Relaxed structures from a DFT study of As on O's site in HfZrO4 (Cmmm)

They can include metastable forms and reference structures, such as a clean host or a free molecule. Learned potentials proposed many of the starting structures, and made any amorphous part.

A periodic cell (AsHf24O95Zr24, charge +1), relaxed in r2SCAN:
144
Lattice="-13.71 0 0 -6.855 -6.8707 9.7154 -6.855 6.8707 9.7154" pbc="T T T"
O -4.834 0.001 0.001
Zr -10.063 0.016 1.737
Zr -3.525 0.012 1.674
Hf -13.706 -0.021 3.234
O -11.617 0.017 3.247
O -15.831 -0.071 3.253
Hf -6.839 -0.006 3.28
O -4.796 0.031 3.292
O -8.898 0.011 3.397
O -3.455 -2.106 4.849
O -10.32 -2.108 4.859
O -6.82 -1.359 4.87
O -13.7 -1.338 4.858
Zr -17.114 0.006 4.885
Zr -10.352 0.017 4.906
O -13.732 1.298 4.861
O -6.847 1.302 4.904
O -17.13 2.12 4.875
O -10.294 2.126 4.87
Zr -13.673 3.404 4.885
Zr -6.862 3.418 4.877
O -15.036 -3.366 6.448
O -8.211 -3.428 6.444
O -12.364 -3.469 6.462
O -5.515 -3.536 6.509
Hf -17.131 -3.414 6.472
Hf -10.302 -3.428 6.465
Hf -6.863 -0.06 6.49
O -15.801 -0.036 6.506
Hf -13.73 -0.028 6.483
O -11.651 0.008 6.521
O -8.944 -0.035 6.499
O -4.779 -0.016 6.494
Hf -17.144 3.449 6.477
O -15.06 3.442 6.47
O -12.364 3.41 6.495
Hf -10.275 3.444 6.485
O -8.205 3.419 6.489
O -5.51 3.422 6.5
O -7.18 -5.599 8.046
O -16.842 -4.725 8.005
Zr -6.958 -3.556 8.03
O -13.758 -5.565 8.082
O -10.294 -4.756 8.083
Zr -13.686 -3.448 8.072
O -10.292 -2.121 8.097
O -6.81 -1.415 8.118
O -13.699 -1.337 8.102
Zr -17.164 0.001 8.11
Zr -10.279 0.001 8.113
O -13.739 1.311 8.096
O -6.878 1.263 8.113
O -17.135 2.124 8.099
O -10.27 2.116 8.106
Zr -6.856 3.344 8.095
Zr -13.728 3.417 8.102
O -17.165 4.799 8.113
O -10.319 4.769 8.098
O -13.729 5.544 8.067
O -6.88 5.488 8.089
O -17.212 -2.133 8.151
O -9.15 -6.841 9.715
As -18.698 -5.975 9.717
O -19.106 -4.101 9.716
Hf -16.985 -3.481 9.716
O -12.354 -3.466 9.716
O -14.995 -3.402 9.715
Hf -10.291 -3.442 9.716
O -8.18 -3.405 9.716
Hf -6.86 -0.099 9.716
O -18.499 0.023 9.716
O -15.803 -0.025 9.716
Hf -13.718 -0.012 9.715
O -11.636 0.005 9.716
O -8.933 -0.04 9.716
O -19.226 3.407 9.716
Hf -17.146 3.44 9.716
O -15.069 3.448 9.716
O -12.383 3.432 9.716
Hf -10.305 3.446 9.716
O -8.21 3.474 9.716
Hf -7.236 6.621 9.715
O -15.783 6.766 9.715
Hf -13.709 6.841 9.716
O -13.759 -5.565 11.349
O -10.294 -4.755 11.349
O -17.211 -2.133 11.281
O -10.292 -2.121 11.335
O -20.519 -1.415 11.313
O -13.699 -1.337 11.329
Zr -17.163 0.001 11.322
Zr -10.278 0.001 11.319
O -20.588 1.263 11.319
O -13.739 1.311 11.336
O -17.135 2.124 11.333
O -10.27 2.116 11.326
Zr -20.567 3.344 11.337
Zr -13.728 3.417 11.33
O -17.165 4.799 11.319
O -10.319 4.769 11.335
O -20.59 5.488 11.341
O -20.893 -5.599 11.387
O -16.842 -4.725 11.426
Zr -20.669 -3.557 11.402
Zr -13.687 -3.448 11.36
O -13.731 5.544 11.365
O -19.225 -3.535 12.922
Hf -20.572 -0.061 12.941
O -22.654 -0.035 12.933
O -18.489 -0.015 12.938
O -15.801 -0.037 12.927
Hf -13.73 -0.028 12.948
O -11.651 0.007 12.911
O -21.915 3.419 12.942
O -19.221 3.423 12.932
O -12.365 3.41 12.937
Hf -10.276 3.444 12.947
O -12.364 -3.47 12.969
O -21.921 -3.426 12.988
Hf -17.13 -3.414 12.96
O -15.036 -3.367 12.985
Hf -10.302 -3.428 12.967
Hf -17.144 3.449 12.955
O -15.06 3.442 12.962
Zr -17.113 0.006 14.547
Zr -10.352 0.017 14.525
O -20.557 1.302 14.527
Zr -13.674 3.404 14.546
O -17.165 -2.106 14.583
O -10.32 -2.108 14.573
O -20.53 -1.359 14.561
O -13.7 -1.339 14.573
O -13.733 1.298 14.57
O -17.129 2.12 14.556
O -10.294 2.125 14.562
Zr -20.573 3.418 14.555
O -22.609 0.01 16.036
O -18.506 0.031 16.139
O -15.831 -0.069 16.18
Hf -20.55 -0.006 16.151
Hf -13.707 -0.02 16.196
O -11.617 0.017 16.185
Zr -23.775 0.017 17.695
Zr -17.239 0.011 17.759

A periodic cell (AsHf24O95Zr24, charge +3), relaxed in r2SCAN:
144
Lattice="-13.71 0 0 -6.855 -6.8707 9.7154 -6.855 6.8707 9.7154" pbc="T T T"
Zr -10.081 -0.056 1.745
Zr -3.368 0.001 1.665
O -15.721 -0.035 3.231
O -11.559 0.009 3.23
Hf -13.634 0.055 3.212
O -8.88 -0.045 3.278
Hf -6.755 0.006 3.289
O -4.713 0.003 3.259
O -13.666 -1.278 4.838
O -17.075 2.061 4.801
Zr -13.731 -3.372 4.851
Zr -6.883 -3.408 4.86
O -10.314 -2.106 4.865
O -3.45 -2.148 4.858
O -6.822 -1.303 4.874
Zr -17.07 -0.057 4.87
Zr -10.297 -0.007 4.938
O -6.865 1.341 4.862
O -13.736 1.371 4.866
O -10.271 2.099 4.874
Hf -17.169 -3.466 6.437
Hf -17.238 3.235 6.436
O -5.555 3.343 6.444
O -12.384 3.442 6.444
O -15.081 -3.45 6.477
O -12.387 -3.437 6.47
Hf -10.298 -3.434 6.484
O -8.225 -3.388 6.464
O -5.536 -3.427 6.464
O -15.771 -0.045 6.489
Hf -13.705 0.012 6.454
O -11.629 0.021 6.504
O -8.931 -0.001 6.499
Hf -6.846 0.026 6.49
O -4.75 0.006 6.457
Hf -10.278 3.448 6.477
O -8.219 3.484 6.491
O -15.142 3.711 6.632
O -13.679 -5.516 8.099
O -6.986 -5.505 8.061
O -17.313 -4.79 8.112
O -10.28 -4.76 8.096
Zr -13.725 -3.389 8.093
Zr -6.88 -3.397 8.089
O -17.129 -2.184 8.089
O -10.309 -2.109 8.101
O -13.698 -1.298 8.092
O -6.845 -1.293 8.102
Zr -17.144 -0.1 8.098
Zr -10.271 0.002 8.139
O -13.738 1.345 8.093
O -6.871 1.347 8.097
O -17.107 1.992 8.095
O -10.315 2.128 8.099
Zr -13.565 3.363 8.095
Zr -6.857 3.457 8.094
O -17.422 4.518 8.099
O -10.322 4.769 8.097
Zr -15.809 5.647 8.106
O -13.693 5.63 8.101
O -6.8 5.579 8.099
O -15.141 3.714 9.563
O -11.539 -6.85 9.728
Hf -6.951 -6.816 9.673
O -15.08 -3.452 9.716
O -19.242 -3.417 9.712
Hf -17.16 -3.435 9.746
O -12.385 -3.448 9.719
Hf -10.296 -3.433 9.715
O -8.219 -3.411 9.723
O -15.791 -0.051 9.715
O -18.478 0.002 9.723
Hf -13.714 0.009 9.725
O -11.633 0.022 9.736
O -8.936 0.003 9.737
Hf -6.858 0.038 9.711
Hf -17.23 3.226 9.749
O -19.258 3.33 9.738
O -12.381 3.448 9.744
Hf -10.274 3.448 9.721
O -8.215 3.489 9.702
O -8.917 6.864 9.714
Hf -13.53 -6.708 9.797
O -15.606 6.723 9.841
O -20.505 -5.525 11.292
O -17.168 -4.841 11.293
O -10.273 -4.758 11.347
Zr -20.581 -3.395 11.322
Zr -13.724 -3.378 11.337
O -10.312 -2.106 11.333
O -20.555 -1.3 11.324
O -13.694 -1.289 11.336
Zr -17.127 -0.058 11.332
O -20.595 1.352 11.338
O -13.762 1.377 11.306
O -10.272 2.11 11.329
Zr -20.604 3.469 11.345
Zr -13.762 3.523 11.339
O -17.215 4.746 11.261
O -10.287 4.761 11.343
O -20.443 5.606 11.265
O -13.596 5.6 11.35
O -13.668 -5.501 11.401
O -17.175 -2.161 11.35
Zr -10.282 0.001 11.358
O -17.093 2.067 11.393
O -15.094 -3.435 12.934
Hf -10.317 -3.408 12.938
Hf -20.561 0.013 12.92
O -18.474 0.003 12.935
O -15.773 -0.037 12.94
Hf -13.693 0.054 12.94
O -12.402 3.438 12.922
Hf -10.314 3.408 12.935
O -19.241 3.464 12.944
O -15.088 3.524 12.937
Hf -17.181 -3.481 12.977
O -21.935 -3.372 12.954
O -19.26 -3.441 12.985
O -12.388 -3.42 12.963
O -22.651 -0.035 13.003
O -11.617 0.014 12.988
O -21.936 3.486 12.954
Hf -17.175 3.453 12.975
O -17.153 -2.128 14.55
Zr -17.114 -0.006 14.518
O -20.536 1.381 14.515
Zr -13.765 -3.417 14.552
Zr -20.629 -3.35 14.565
O -10.356 -2.152 14.636
O -20.468 -1.274 14.569
O -13.681 -1.294 14.568
Zr -23.976 -0.044 14.604
O -13.75 1.349 14.56
O -23.986 2.076 14.57
O -17.135 2.117 14.56
O -22.488 -0.145 16.104
Hf -20.417 0.164 16.109
O -18.42 0.019 16.18
O -15.801 -0.028 16.173
Hf -13.778 0.019 16.157
O -11.678 0.193 16.278
Zr -17.109 0.007 17.791
As -24.771 0.377 17.991

A periodic cell (AsHf24O95Zr24, atomic moments summing to 0.6 μB), relaxed in r2SCAN:
144
Lattice="-13.71 0 0 -6.855 -6.8707 9.7154 -6.855 6.8707 9.7154" pbc="T T T"
Zr -9.939 -0.117 1.729
Zr -3.471 0.025 1.672
Hf -13.672 0.026 3.222
O -11.585 -0.011 3.192
O -15.802 -0.012 3.253
Hf -6.811 0.019 3.285
O -4.774 0.026 3.271
O -8.868 0.002 3.442
O -10.343 -2.114 4.847
O -3.448 -2.09 4.825
O -13.679 -1.302 4.845
Zr -13.69 -3.411 4.854
Zr -6.842 -3.424 4.868
O -6.808 -1.32 4.878
Zr -17.115 0.011 4.883
Zr -10.373 0.018 4.892
O -13.701 1.325 4.86
O -6.825 1.344 4.885
O -10.327 2.122 4.885
O -3.442 2.122 4.861
O -8.232 -3.38 6.443
O -15.051 -3.332 6.416
O -5.527 -3.482 6.516
Hf -17.145 -3.398 6.465
O -12.388 -3.438 6.496
Hf -10.311 -3.407 6.476
O -15.801 -0.02 6.496
Hf -13.731 -0.007 6.48
O -11.657 0.003 6.524
O -8.961 0.009 6.483
Hf -6.878 0.005 6.486
O -4.782 -0.011 6.49
Hf -17.147 3.427 6.478
O -15.065 3.442 6.465
O -12.376 3.444 6.489
Hf -10.288 3.447 6.484
O -8.208 3.438 6.483
O -5.512 3.451 6.507
O -16.837 -4.753 7.924
O -7.105 -5.537 8.05
O -13.75 -5.555 8.082
O -10.332 -4.745 8.086
Zr -13.792 -3.433 8.094
Zr -6.93 -3.446 8.099
O -17.181 -2.156 8.129
O -10.312 -2.102 8.106
O -13.732 -1.318 8.105
O -6.917 -1.316 8.082
Zr -17.167 -0.064 8.11
Zr -10.281 0.011 8.11
O -13.729 1.326 8.094
O -6.868 1.319 8.115
O -17.15 2.094 8.093
O -10.295 2.126 8.11
Zr -13.728 3.432 8.094
Zr -6.865 3.405 8.095
O -17.122 4.76 8.103
O -10.304 4.783 8.103
O -6.893 5.546 8.101
O -13.717 5.556 8.073
O -9.1 -6.789 9.714
Hf -17.21 -3.64 9.704
O -15.104 -3.444 9.718
O -12.424 -3.441 9.717
Hf -10.353 -3.434 9.718
O -8.268 -3.42 9.718
O -19.296 -3.274 9.717
O -18.508 -0.01 9.717
O -15.809 -0.005 9.715
Hf -13.726 0.004 9.715
O -11.644 0.013 9.72
O -8.947 0.008 9.719
Hf -6.867 -0.04 9.718
O -19.225 3.447 9.719
Hf -17.148 3.381 9.712
O -15.068 3.432 9.714
O -12.386 3.464 9.722
Hf -10.308 3.457 9.715
O -8.218 3.473 9.712
Hf -7.154 6.749 9.707
O -15.717 6.752 9.695
Hf -13.663 6.866 9.715
O -11.654 6.861 9.725
As -18.567 -6.011 9.803
Zr -20.644 -3.428 11.336
Zr -13.791 -3.432 11.337
O -17.175 -2.167 11.298
O -10.312 -2.1 11.331
O -13.735 -1.318 11.33
Zr -17.165 -0.074 11.32
Zr -10.284 0.012 11.322
O -20.585 1.32 11.32
O -13.734 1.327 11.339
O -17.149 2.084 11.333
O -10.291 2.126 11.323
Zr -20.583 3.41 11.337
Zr -13.735 3.432 11.342
O -17.094 4.732 11.338
O -10.297 4.783 11.331
O -20.639 5.541 11.331
O -13.767 -5.557 11.352
O -20.772 -5.534 11.371
O -10.328 -4.743 11.351
O -20.63 -1.311 11.358
O -13.759 5.563 11.37
O -16.884 -4.78 11.488
O -19.242 -3.476 12.918
O -12.39 -3.438 12.938
O -18.498 -0.012 12.94
O -15.807 -0.022 12.939
O -11.659 0.008 12.917
O -19.221 3.445 12.922
O -12.375 3.447 12.941
Hf -10.286 3.45 12.946
O -21.945 -3.386 12.989
Hf -17.153 -3.42 12.958
O -15.06 -3.357 13.01
Hf -10.315 -3.408 12.961
O -22.676 0.013 12.962
Hf -20.59 0.013 12.954
Hf -13.738 -0.006 12.951
O -21.917 3.432 12.955
Hf -17.147 3.396 12.964
O -15.066 3.433 12.975
Zr -17.128 -0.006 14.549
Zr -10.371 0.025 14.535
Zr -20.554 -3.429 14.567
Zr -13.696 -3.411 14.579
O -17.163 -2.1 14.597
O -10.348 -2.1 14.584
O -20.533 -1.32 14.557
O -13.69 -1.302 14.583
O -20.554 1.34 14.564
O -13.713 1.328 14.569
O -17.154 2.109 14.581
O -10.318 2.125 14.551
O -22.605 -0.028 16.051
Hf -20.537 0.006 16.16
O -18.497 0.019 16.159
O -15.82 -0.031 16.182
Hf -13.707 0.037 16.202
O -11.609 0.026 16.241
Zr -23.754 -0.041 17.705
Zr -17.203 0.024 17.767

A periodic cell (AsHf24O95Zr24, charge +2, atomic moments summing to 0.6 μB), relaxed in r2SCAN:
144
Lattice="-13.71 0 0 -6.855 -6.8707 9.7154 -6.855 6.8707 9.7154" pbc="T T T"
O -2.05 0.003 0.006
Zr -10.143 -0.037 1.687
Zr -3.375 -0.008 1.662
O -15.725 -0.053 3.233
Hf -13.64 0.049 3.215
O -11.567 0.011 3.233
O -8.881 -0.024 3.246
Hf -6.771 0.006 3.282
O -4.709 -0.002 3.266
O -13.676 -1.283 4.842
O -17.08 2.045 4.805
Zr -13.744 -3.378 4.852
Zr -6.896 -3.416 4.851
O -3.453 -2.173 4.888
O -10.309 -2.096 4.856
O -6.826 -1.304 4.871
Zr -17.076 -0.078 4.872
Zr -10.266 0.004 4.909
O -6.861 1.343 4.86
O -13.735 1.367 4.864
O -10.267 2.109 4.878
Hf -17.221 3.244 6.428
O -5.546 3.365 6.44
O -12.379 3.451 6.447
Hf -17.177 -3.523 6.454
O -15.085 -3.471 6.492
O -5.541 -3.457 6.459
O -12.39 -3.428 6.465
Hf -10.301 -3.428 6.475
O -8.231 -3.363 6.461
O -15.766 -0.047 6.49
Hf -13.694 0.011 6.456
O -11.622 0.023 6.481
O -8.925 0 6.496
Hf -6.839 0.029 6.483
O -4.748 -0.003 6.461
Hf -10.274 3.452 6.483
O -8.217 3.474 6.493
O -15.129 3.678 6.614
O -7.025 -5.493 8.049
O -13.659 -5.513 8.1
O -10.274 -4.751 8.085
Zr -13.723 -3.385 8.095
Zr -6.887 -3.395 8.089
O -17.129 -2.199 8.086
O -10.315 -2.111 8.1
O -13.695 -1.299 8.091
O -6.844 -1.289 8.097
Zr -17.135 -0.11 8.096
Zr -10.28 0 8.127
O -13.735 1.348 8.09
O -6.866 1.348 8.091
O -17.105 1.987 8.089
O -10.312 2.127 8.099
Zr -13.581 3.374 8.087
Zr -6.853 3.461 8.088
O -17.399 4.515 8.098
O -10.306 4.775 8.098
O -13.71 5.628 8.098
O -6.814 5.577 8.106
O -17.347 -4.807 8.181
Zr -15.84 5.707 8.17
O -15.139 3.716 9.569
O -11.507 -6.866 9.71
Hf -6.933 -6.799 9.676
O -19.245 -3.413 9.716
O -15.078 -3.45 9.718
O -12.38 -3.45 9.716
Hf -10.293 -3.44 9.713
O -8.22 -3.406 9.729
O -18.478 0.004 9.711
O -15.792 -0.05 9.717
Hf -13.706 0.019 9.727
O -11.63 0.023 9.724
O -8.936 0.003 9.722
Hf -6.859 0.042 9.704
Hf -17.224 3.221 9.74
O -19.252 3.335 9.73
O -12.375 3.448 9.731
Hf -10.27 3.444 9.72
O -8.21 3.485 9.702
Hf -13.486 -6.697 9.797
Hf -17.157 -3.427 9.763
O -15.504 6.701 9.919
O -17.23 4.752 11.247
O -20.524 -5.52 11.309
O -17.146 -4.805 11.333
O -10.271 -4.764 11.339
Zr -20.574 -3.39 11.328
Zr -13.719 -3.374 11.34
O -10.312 -2.117 11.328
O -20.548 -1.295 11.319
O -13.695 -1.29 11.327
Zr -17.148 -0.05 11.337
O -20.582 1.355 11.333
O -13.764 1.383 11.299
O -10.272 2.112 11.324
Zr -20.594 3.47 11.341
Zr -13.745 3.532 11.336
O -10.282 4.757 11.341
O -20.444 5.605 11.263
O -13.621 -5.493 11.402
O -17.183 -2.145 11.359
Zr -10.278 -0.004 11.37
O -17.101 2.072 11.393
O -13.53 5.594 11.358
O -15.09 -3.436 12.929
Hf -10.311 -3.423 12.937
Hf -20.575 0.017 12.921
O -18.478 0.007 12.945
O -15.784 -0.033 12.921
Hf -13.695 0.056 12.941
O -12.398 3.425 12.928
Hf -10.313 3.402 12.944
O -21.932 3.492 12.944
O -15.09 3.545 12.918
Hf -17.178 -3.465 12.985
O -21.931 -3.381 12.952
O -19.258 -3.433 12.991
O -12.382 -3.409 12.964
O -22.638 -0.033 12.952
O -11.625 0.008 12.965
O -19.243 3.466 12.951
Hf -17.174 3.472 12.963
O -13.744 -1.303 14.539
Zr -17.093 0.003 14.525
O -20.548 1.378 14.527
O -13.812 1.361 14.536
O -17.132 2.13 14.549
Zr -20.631 -3.356 14.569
Zr -13.766 -3.406 14.552
O -10.314 -2.175 14.617
O -17.146 -2.119 14.564
O -20.495 -1.275 14.572
Zr -24.001 -0.055 14.642
O -23.944 2.079 14.553
O -11.717 0.125 16.017
Hf -20.422 0.142 16.116
O -22.51 -0.118 16.17
O -18.42 0.024 16.185
O -15.79 -0.031 16.157
Hf -13.701 0.021 16.153
Zr -17.06 0.011 17.774
As -24.842 0.394 18.317

A periodic cell (AsHf24O95Zr24, charge +5), relaxed in r2SCAN:
144
Lattice="-13.71 0 0 -6.855 -6.8707 9.7154 -6.855 6.8707 9.7154" pbc="T T T"
O -4.742 0.017 0.038
Zr -10.084 -0.046 1.73
Zr -3.441 -0.002 1.7
O -15.738 -0.015 3.22
O -11.561 0.002 3.216
O -8.895 -0.046 3.271
Hf -6.78 -0.04 3.295
O -4.739 -0.008 3.287
Hf -13.64 0.069 3.259
O -3.435 -2.131 4.834
O -13.673 -1.286 4.841
O -17.07 2.074 4.82
Zr -6.923 3.396 4.831
Zr -13.722 -3.378 4.856
Zr -6.882 -3.445 4.875
O -10.283 -2.119 4.882
O -6.855 -1.333 4.894
Zr -17.056 -0.034 4.885
Zr -10.298 -0.018 4.939
O -6.878 1.315 4.862
O -13.749 1.363 4.883
O -10.258 2.091 4.878
Hf -17.132 -3.396 6.406
Hf -17.25 3.261 6.441
O -12.374 3.423 6.427
O -5.559 3.355 6.445
O -15.066 -3.457 6.494
O -12.37 -3.456 6.466
Hf -10.279 -3.458 6.494
O -8.19 -3.499 6.529
O -5.512 -3.417 6.462
O -15.774 -0.05 6.505
Hf -13.704 -0.008 6.471
O -11.629 0.008 6.5
O -8.93 -0.007 6.505
Hf -6.848 0.029 6.483
O -4.753 0.004 6.458
Hf -10.268 3.435 6.482
O -8.211 3.495 6.502
O -15.137 3.724 6.673
O -13.652 -5.527 8.1
O -17.366 -4.783 8.08
O -10.314 -4.78 8.106
Zr -13.688 -3.398 8.099
Zr -6.819 -3.307 8.103
O -17.127 -2.172 8.097
O -10.287 -2.129 8.107
O -13.686 -1.313 8.097
O -6.825 -1.291 8.109
Zr -17.157 -0.078 8.107
Zr -10.276 -0.014 8.135
O -13.729 1.325 8.097
O -6.87 1.336 8.106
O -17.125 2.019 8.101
O -10.321 2.119 8.104
Zr -13.509 3.326 8.101
Zr -6.851 3.424 8.103
O -17.426 4.583 8.109
O -10.348 4.765 8.098
Zr -15.718 5.537 8.108
O -13.656 5.593 8.108
O -6.795 5.584 8.124
O -6.42 -5.578 8.19
O -15.136 3.724 9.537
O -15.062 -3.468 9.712
O -12.369 -3.463 9.735
Hf -10.279 -3.456 9.719
O -8.185 -3.508 9.687
O -19.207 -3.387 9.736
O -15.783 -0.054 9.717
Hf -20.567 0.037 9.735
O -18.476 0.003 9.74
Hf -13.707 -0.01 9.722
O -11.622 0.009 9.742
O -8.933 -0.005 9.734
Hf -10.268 3.44 9.722
O -8.209 3.507 9.707
O -15.695 6.752 9.715
Hf -13.58 -6.687 9.81
Hf -17.119 -3.384 9.778
Hf -17.24 3.248 9.759
O -19.261 3.335 9.751
O -12.373 3.432 9.773
Hf -7.09 6.768 9.793
O -20.488 -5.579 11.268
O -17.177 -4.836 11.275
Zr -20.571 -3.436 11.325
Zr -13.71 -3.381 11.348
O -10.282 -2.118 11.33
O -20.567 -1.33 11.322
O -13.687 -1.293 11.348
Zr -17.117 -0.041 11.337
O -13.762 1.371 11.303
O -10.256 2.102 11.327
Zr -13.772 3.512 11.349
O -17.201 4.757 11.271
O -10.29 4.758 11.345
O -20.494 5.553 11.328
O -13.666 5.598 11.335
O -13.704 -5.515 11.421
O -10.281 -4.766 11.359
O -17.145 -2.15 11.368
Zr -10.284 -0.01 11.351
O -20.593 1.319 11.354
O -17.084 2.075 11.39
Zr -20.614 3.405 11.368
O -15.093 -3.454 12.933
O -21.928 -3.404 12.949
Hf -10.311 -3.408 12.942
Hf -20.548 -0.031 12.932
O -15.759 -0.025 12.947
Hf -13.677 0.073 12.914
O -12.41 3.425 12.929
Hf -10.316 3.397 12.926
O -19.263 -3.455 12.997
Hf -17.179 -3.485 12.991
O -12.384 -3.429 12.975
O -22.641 -0.04 13.002
O -18.463 -0.011 12.955
O -11.602 0.011 13.007
O -19.238 3.448 12.951
O -21.937 3.459 12.966
Hf -17.171 3.451 12.985
O -15.083 3.496 12.953
O -13.696 -1.327 14.547
Zr -17.095 -0.007 14.517
O -20.56 1.365 14.511
Zr -20.639 -3.359 14.572
O -17.131 -2.129 14.56
O -10.328 -2.137 14.638
O -20.518 -1.283 14.592
Zr -23.928 -0.029 14.595
O -13.736 1.304 14.596
O -23.98 2.087 14.588
O -17.122 2.106 14.562
Hf -13.809 -0.113 16.085
O -18.445 0.008 16.148
Hf -20.441 0.176 16.106
O -22.532 -0.126 16.22
O -15.787 0.016 16.246
O -11.657 0.138 16.274
Zr -17.225 -0.004 17.792
As -25.222 0.674 17.945
O -15.842 0.003 19.42

A periodic cell (AsHf24O95Zr24, charge +4, atomic moments summing to 0.7 μB), relaxed in r2SCAN:
144
Lattice="-13.71 0 0 -6.855 -6.8707 9.7154 -6.855 6.8707 9.7154" pbc="T T T"
O -4.713 0.009 0.024
Zr -3.4 -0.017 1.678
Zr -10.066 -0.071 1.752
O -15.725 -0.043 3.222
Hf -13.631 0.042 3.219
O -11.552 -0.005 3.218
O -8.876 -0.062 3.286
Hf -6.755 -0.017 3.296
O -4.716 -0.012 3.271
Zr -13.722 -3.386 4.849
O -3.439 -2.152 4.84
O -13.663 -1.293 4.834
O -17.061 2.054 4.809
Zr -6.876 -3.431 4.863
O -10.301 -2.125 4.868
O -6.826 -1.326 4.879
Zr -17.051 -0.056 4.876
Zr -10.294 -0.026 4.94
O -6.868 1.322 4.863
O -13.74 1.352 4.869
O -10.259 2.081 4.875
Hf -17.146 -3.437 6.41
Hf -17.238 3.233 6.435
O -5.549 3.333 6.442
O -12.373 3.416 6.431
O -15.071 -3.461 6.481
O -12.377 -3.462 6.466
Hf -10.287 -3.46 6.484
O -8.211 -3.436 6.479
O -5.517 -3.445 6.463
O -15.767 -0.066 6.497
Hf -13.699 -0.012 6.458
O -11.623 0.003 6.501
O -8.928 -0.019 6.499
Hf -6.84 0.01 6.489
O -4.745 -0.007 6.453
Hf -10.267 3.427 6.477
O -8.211 3.476 6.498
O -15.136 3.712 6.66
O -13.666 -5.536 8.096
O -6.853 -5.546 8.098
O -17.297 -4.816 8.09
O -10.286 -4.786 8.097
Zr -13.705 -3.403 8.094
Zr -6.857 -3.4 8.092
O -17.13 -2.199 8.091
O -10.303 -2.133 8.101
O -13.686 -1.317 8.095
O -6.83 -1.309 8.102
Zr -17.153 -0.106 8.098
Zr -10.27 -0.021 8.135
O -13.73 1.319 8.094
O -6.863 1.326 8.099
O -17.108 1.99 8.095
O -10.317 2.11 8.099
Zr -13.527 3.323 8.094
Zr -6.846 3.428 8.095
O -17.421 4.536 8.1
O -10.338 4.753 8.093
Zr -15.742 5.558 8.112
O -13.664 5.595 8.102
O -6.772 5.564 8.11
O -15.136 3.715 9.539
O -15.07 -3.471 9.713
O -12.376 -3.473 9.725
Hf -10.286 -3.458 9.715
O -19.219 -3.435 9.714
O -8.206 -3.449 9.717
O -15.784 -0.069 9.713
Hf -20.563 0.016 9.714
O -18.47 -0.01 9.73
Hf -13.707 -0.012 9.728
O -11.622 0.003 9.736
O -8.931 -0.017 9.732
O -19.251 3.317 9.741
Hf -10.264 3.432 9.717
O -8.207 3.484 9.697
O -8.953 6.837 9.704
Hf -13.552 -6.706 9.806
Hf -17.137 -3.424 9.763
Hf -17.232 3.219 9.752
O -12.371 3.426 9.756
O -15.647 6.723 9.775
O -20.496 -5.557 11.279
O -17.166 -4.861 11.28
O -10.271 -4.779 11.349
Zr -20.57 -3.423 11.32
Zr -13.714 -3.387 11.341
O -10.3 -2.125 11.33
O -20.548 -1.325 11.323
O -13.684 -1.302 11.345
Zr -17.118 -0.065 11.331
Zr -10.281 -0.019 11.345
O -20.59 1.327 11.339
O -13.76 1.361 11.309
O -10.259 2.092 11.321
Zr -20.602 3.438 11.35
Zr -13.761 3.503 11.342
O -17.201 4.738 11.263
O -10.286 4.745 11.34
O -20.454 5.578 11.277
O -13.629 5.59 11.343
O -13.687 -5.517 11.41
O -17.16 -2.174 11.356
O -17.08 2.055 11.389
O -15.089 -3.452 12.934
O -21.927 -3.397 12.949
Hf -10.308 -3.426 12.935
O -15.764 -0.051 12.942
Hf -20.544 -0.013 12.917
O -18.462 -0.016 12.943
Hf -13.681 0.044 12.943
O -19.233 3.443 12.944
O -12.401 3.423 12.918
Hf -10.309 3.387 12.922
O -15.081 3.503 12.941
O -19.255 -3.461 12.993
Hf -17.175 -3.501 12.984
O -12.381 -3.436 12.967
O -22.639 -0.052 12.992
O -11.602 0.001 12.994
Hf -17.168 3.434 12.978
O -21.931 3.464 12.953
Zr -17.098 -0.025 14.516
O -20.55 1.362 14.512
Zr -20.63 -3.369 14.564
Zr -13.765 -3.439 14.55
O -10.336 -2.157 14.632
O -17.14 -2.145 14.552
O -20.495 -1.29 14.576
O -13.678 -1.309 14.576
Zr -23.938 -0.052 14.581
O -13.742 1.325 14.575
O -23.973 2.069 14.573
O -17.123 2.095 14.557
Hf -20.431 0.155 16.103
O -22.514 -0.156 16.171
O -18.436 0.002 16.16
O -15.8 -0.033 16.206
Hf -13.795 -0.012 16.155
O -11.656 0.17 16.266
Zr -17.174 -0.014 17.787
As -24.842 0.445 17.937
Hf -13.883 0.001 19.415
